Relaxed structures: InGa2Bi3

Biaxial strain was applied to InGa2Bi3 in the (0001) plane. Positive strain is tensile. Indices refer to the conventional cell of the ordered crystal (P3m1). On the cubic axes of the simpler crystal in which Ga and In aren't told apart, (0001) is of the type {111}. The atoms and the rest of the lattice relaxed, so that the only stress is the imposed one.

InGa2Bi3 (P3m1), -1.6% biaxial strain in the (0001) plane, relaxed in PBEsol (VASP):
{"group": "P3m1", "cell": {"a": 4.488, "c": 11.386}, "sites": [["Bi", "1a", 0, 0, 0.2603], ["Bi", "1b", "1/3", "2/3", 0.5812], ["Bi", "1c", "2/3", "1/3", 0.9012], ["Ga", "1b", "1/3", "2/3", 0.3401], ["Ga", "1c", "2/3", "1/3", 0.6611], ["In", "1a", 0, 0, 0.006]]}

InGa2Bi3 (P3m1), -1.6% biaxial strain in the (0001) plane, relaxed in PBE (GPAW):
{"group": "P3m1", "cell": {"a": 4.568, "c": 11.547}, "sites": [["Bi", "1a", 0, 0, 0.2602], ["Bi", "1b", "1/3", "2/3", 0.5816], ["Bi", "1c", "2/3", "1/3", 0.9021], ["Ga", "1b", "1/3", "2/3", 0.3398], ["Ga", "1c", "2/3", "1/3", 0.6611], ["In", "1a", 0, 0, 0.0052]]}

InGa2Bi3 (P3m1), -0.8% biaxial strain in the (0001) plane, relaxed in PBEsol (VASP):
{"group": "P3m1", "cell": {"a": 4.524, "c": 11.32}, "sites": [["Bi", "1a", 0, 0, 0.2609], ["Bi", "1b", "1/3", "2/3", 0.582], ["Bi", "1c", "2/3", "1/3", 0.9023], ["Ga", "1b", "1/3", "2/3", 0.3394], ["Ga", "1c", "2/3", "1/3", 0.6606], ["In", "1a", 0, 0, 0.0049]]}

InGa2Bi3 (P3m1), -0.8% biaxial strain in the (0001) plane, relaxed in PBE (GPAW):
{"group": "P3m1", "cell": {"a": 4.605, "c": 11.484}, "sites": [["Bi", "1a", 0, 0, 0.2607], ["Bi", "1b", "1/3", "2/3", 0.5823], ["Bi", "1c", "2/3", "1/3", 0.9031], ["Ga", "1b", "1/3", "2/3", 0.3391], ["Ga", "1c", "2/3", "1/3", 0.6606], ["In", "1a", 0, 0, 0.0041]]}

InGa2Bi3 (P3m1), +0.8% biaxial strain in the (0001) plane, relaxed in PBEsol (VASP):
{"group": "P3m1", "cell": {"a": 4.597, "c": 11.182}, "sites": [["Bi", "1a", 0, 0, 0.2621], ["Bi", "1b", "1/3", "2/3", 0.5837], ["Bi", "1c", "2/3", "1/3", 0.9045], ["Ga", "1b", "1/3", "2/3", 0.3379], ["Ga", "1c", "2/3", "1/3", 0.6595], ["In", "1a", 0, 0, 0.0024]]}

InGa2Bi3 (P3m1), +0.8% biaxial strain in the (0001) plane, relaxed in PBE (GPAW):
{"group": "P3m1", "cell": {"a": 4.679, "c": 11.363}, "sites": [["Bi", "1a", 0, 0, 0.2617], ["Bi", "1b", "1/3", "2/3", 0.5838], ["Bi", "1c", "2/3", "1/3", 0.9052], ["Ga", "1b", "1/3", "2/3", 0.3377], ["Ga", "1c", "2/3", "1/3", 0.6598], ["In", "1a", 0, 0, 0.0018]]}

InGa2Bi3 (P3m1), +1.6% biaxial strain in the (0001) plane, relaxed in PBEsol (VASP):
{"group": "P3m1", "cell": {"a": 4.633, "c": 11.117}, "sites": [["Bi", "1a", 0, 0, 0.2627], ["Bi", "1b", "1/3", "2/3", 0.5845], ["Bi", "1c", "2/3", "1/3", 0.9057], ["Ga", "1b", "1/3", "2/3", 0.3371], ["Ga", "1c", "2/3", "1/3", 0.6589], ["In", "1a", 0, 0, 0.0011]]}

InGa2Bi3 (P3m1), +1.6% biaxial strain in the (0001) plane, relaxed in PBE (GPAW):
{"group": "P3m1", "cell": {"a": 4.716, "c": 11.306}, "sites": [["Bi", "1a", 0, 0, 0.2622], ["Bi", "1b", "1/3", "2/3", 0.5845], ["Bi", "1c", "2/3", "1/3", 0.9062], ["Ga", "1b", "1/3", "2/3", 0.3371], ["Ga", "1c", "2/3", "1/3", 0.6594], ["In", "1a", 0, 0, 0.0008]]}

InGa2Bi3 (P3m1), +1.6% biaxial strain in the (0001) plane, other dimensions held, relaxed in PBEsol (VASP):
{"group": "P3m1", "cell": {"a": 4.633, "c": 11.251}, "sites": [["Bi", "1a", 0, 0, 0.2619], ["Bi", "1b", "1/3", "2/3", 0.5837], ["Bi", "1c", "2/3", "1/3", 0.9049], ["Ga", "1b", "1/3", "2/3", 0.3378], ["Ga", "1c", "2/3", "1/3", 0.6597], ["In", "1a", 0, 0, 0.002]]}

InGa2Bi3 (P3m1), +1.6% biaxial strain in the (0001) plane, other dimensions held, relaxed in PBE (GPAW):
{"group": "P3m1", "cell": {"a": 4.716, "c": 11.422}, "sites": [["Bi", "1a", 0, 0, 0.2616], ["Bi", "1b", "1/3", "2/3", 0.5838], ["Bi", "1c", "2/3", "1/3", 0.9055], ["Ga", "1b", "1/3", "2/3", 0.3377], ["Ga", "1c", "2/3", "1/3", 0.6599], ["In", "1a", 0, 0, 0.0014]]}
